Relaxed structures: LiVO2

A uniaxial stress strained LiVO2 along [0001]. Positive strain is tensile. The atoms and the rest of the lattice relaxed, so that the only stress is the imposed one.

LiVO2 (R-3m), relaxed in PBE (GPAW):
{"group": "R-3m", "cell": {"a": 2.814, "c": 15.123}, "sites": [["Li", "3a", 0, 0, 0], ["O", "6c", 0, 0, 0.2462], ["V", "3b", 0, 0, 0.5]]}

LiVO2 (R-3m), relaxed in r2SCAN (VASP):
{"group": "R-3m", "cell": {"a": 2.791, "c": 14.823}, "sites": [["Li", "3a", 0, 0, 0], ["O", "6c", 0, 0, 0.2466], ["V", "3b", 0, 0, 0.5]]}

LiVO2 (R-3m), -1% uniaxial strain along [0001], relaxed in PBEsol (VASP):
{"group": "R-3m", "cell": {"a": 2.77, "c": 14.739}, "sites": [["Li", "3a", 0, 0, 0], ["O", "6c", 0, 0, 0.2473], ["V", "3b", 0, 0, 0.5]]}

LiVO2 (R-3m), -2% uniaxial strain along [0001], relaxed in PBEsol (VASP):
{"group": "R-3m", "cell": {"a": 2.775, "c": 14.59}, "sites": [["Li", "3a", 0, 0, 0], ["O", "6c", 0, 0, 0.2476], ["V", "3b", 0, 0, 0.5]]}

LiVO2 (R-3m), -3% uniaxial strain along [0001], relaxed in PBEsol (VASP):
{"group": "R-3m", "cell": {"a": 2.781, "c": 14.441}, "sites": [["Li", "3a", 0, 0, 0], ["O", "6c", 0, 0, 0.2479], ["V", "3b", 0, 0, 0.5]]}

LiVO2 (R-3m), -3% uniaxial strain along [0001], relaxed in PBE (GPAW):
{"group": "R-3m", "cell": {"a": 2.831, "c": 14.669}, "sites": [["Li", "3a", 0, 0, 0], ["O", "6c", 0, 0, 0.2472], ["V", "3b", 0, 0, 0.5]]}

LiVO2 (R-3m), -3% uniaxial strain along [0001], relaxed in r2SCAN (VASP):
{"group": "R-3m", "cell": {"a": 2.808, "c": 14.376}, "sites": [["Li", "3a", 0, 0, 0], ["O", "6c", 0, 0, 0.2477], ["V", "3b", 0, 0, 0.5]]}

LiVO2 (R-3m), -3% uniaxial strain along [0001], other dimensions held, relaxed in PBEsol (VASP):
{"group": "R-3m", "cell": {"a": 2.764, "c": 14.441}, "sites": [["Li", "3a", 0, 0, 0], ["O", "6c", 0, 0, 0.2483], ["V", "3b", 0, 0, 0.5]]}
